Relaxed structures: RuCoSi4

In RuCoSi4, every Ru atom was replaced by Ni, Ir or Pt. Each began in the structure of RuCoSi4, and the atoms and the lattice relaxed within its symmetry.

RuCoSi4 (R-3m), unstable to distortion according to a learned potential, relaxed in PBE (VASP):
{"group": "R-3m", "cell": {"a": 3.758, "c": 20.551}, "sites": [["Co", "3b", 0, 0, 0.5], ["Ru", "3a", 0, 0, 0], ["Si", "6c", 0, 0, 0.1247], ["Si", "6c", 0, 0, 0.3895]]}

IrCoSi4 (R-3m), relaxed in PBE (VASP):
{"group": "R-3m", "cell": {"a": 3.874, "c": 19.656}, "sites": [["Co", "3b", 0, 0, 0.5], ["Ir", "3a", 0, 0, 0], ["Si", "6c", 0, 0, 0.1286], ["Si", "6c", 0, 0, 0.3842]]}

NiCoSi4 (R-3m), held on the lattice of RuCoSi4, relaxed in PBE (VASP):
{"group": "R-3m", "cell": {"a": 3.758, "c": 20.551}, "sites": [["Co", "3b", 0, 0, 0.5], ["Ni", "3a", 0, 0, 0], ["Si", "6c", 0, 0, 0.1226], ["Si", "6c", 0, 0, 0.3826]]}
